Computed properties of Te5Se3 (I4/mmm)

This crystal was built from Te (Pmma) by replacing 37.5% of the Te by Se in an ordered pattern.

Method
Structure relaxed by PBEsol in the program VASP. Relaxed separately: the machine-learned potential PET-OMAD-S.

Computing times, on virtual CPUs of a shared Intel Xeon (Granite Rapids) server
Method | k-points | One run
PBEsol (VASP) | 7×7×7 | 98 s on 1 CPU
PET-OMAD-S | n/a | under 1 s on 1 CPU
One run is the wall time to compute the 8-atom cell from scratch, at fixed geometry with those k-points, plus any analysis of its bands, orbitals and charges, which differs between methods.

A machine-learned potential finds that this structure, once disturbed, distorts and gains at least 31 meV per atom. The density of states is a broadened average over interpolated bands, and can be 20% or more from the value at the Fermi level itself.

Structure
The crystal is tetragonal (I4/mmm). Its primitive cell in extended XYZ format, in Å:
8
Lattice="0 -6.1779 0 4.2268 -3.089 -4.2267 4.2268 -3.089 4.2267" pbc="T T T"
Se 0 -1.544 0
Se 4.227 -4.633 0
Se 4.227 -7.722 0
Te 2.153 -4.633 2.153
Te 2.153 -4.633 -2.153
Te 0 -4.633 0
Te 6.301 -4.633 -2.153
Te 6.301 -4.633 2.153

Stability
At 0 K, PET-OMAD-S finds it unstable, with imaginary vibration in a supercell of 64 atoms (down to 72i cm⁻¹). In PBEsol it is unstable against its elements.

Properties
Formation energy (eV/atom): PBEsol gives 0.055, PET-OMAD-S gives 0.027
Volume per atom (Å³): PBEsol gives 27.59, PET-OMAD-S gives 27.39
Bulk modulus (GPa): PET-OMAD-S gives 63
Density of states within 0.4 eV of E_F (states/eV per atom): PBEsol gives 0.59

It has no band gap in PBEsol, and the states at the Fermi level are mainly Te p and Se p.